HfTa2Nb2C5 (R-3m)

The starting structure is that of TaC (Fm-3m), with 2/5 of the Ta replaced by Nb and 1/5 of the Ta replaced by Hf in one ordered arrangement.

Method
The geometry is from PBE (Quantum ESPRESSO, 50 Ry cutoff) under symmetry constraints. Values from the machine-learned potential PET-MAD-S 1.6 follow a separate relaxation.

Computing times, on virtual CPUs of a shared server
Method | k-points | One run
PBE (Quantum ESPRESSO) | 11×11×11 | 6.2 min on 16 CPUs
r2SCAN (VASP) | 11×11×11 | not given
PET-MAD-S 1.6 | n/a | under 1 s on 1 CPU
One run is the wall time to compute the 10-atom cell from scratch, at fixed geometry with those k-points, plus any analysis of its bands, orbitals and charges, which differs between methods.

The density of states is a broadened average over interpolated bands, and can be 20% or more from the value at the Fermi level itself. The formation energy's elemental references include diamond-cubic C.

Structure
{"space_group": "R-3m (No. 166, hexagonal axes)", "abc_angstrom": [3.191, 3.191, 39.043], "angles": [90, 90, 120], "sites": [["C", "6c", 0, 0, 0.1014], ["C", "6c", 0, 0, 0.2984], ["C", "3b", 0, 0, 0.5], ["Nb", "6c", 0, 0, 0.4017], ["Hf", "3a", 0, 0, 0], ["Ta", "6c", 0, 0, 0.2003]]}

Properties
Property | Method and value
Formation energy (eV/atom) | PBE gives −0.720, PET-MAD-S 1.6 gives −0.814
Volume per atom (Å³) | PBE gives 11.48, PET-MAD-S 1.6 gives 11.41
Bulk modulus (GPa) | PET-MAD-S 1.6 gives 254
Density of states at E_F (states/eV per atom) | PBE gives 0.28

It has no band gap in PBE, and the states at the Fermi level are mainly Nb d, Ta d and C p.

Stability
At 0 K, PET-MAD-S 1.6 finds no imaginary vibration in a supercell of 40 atoms.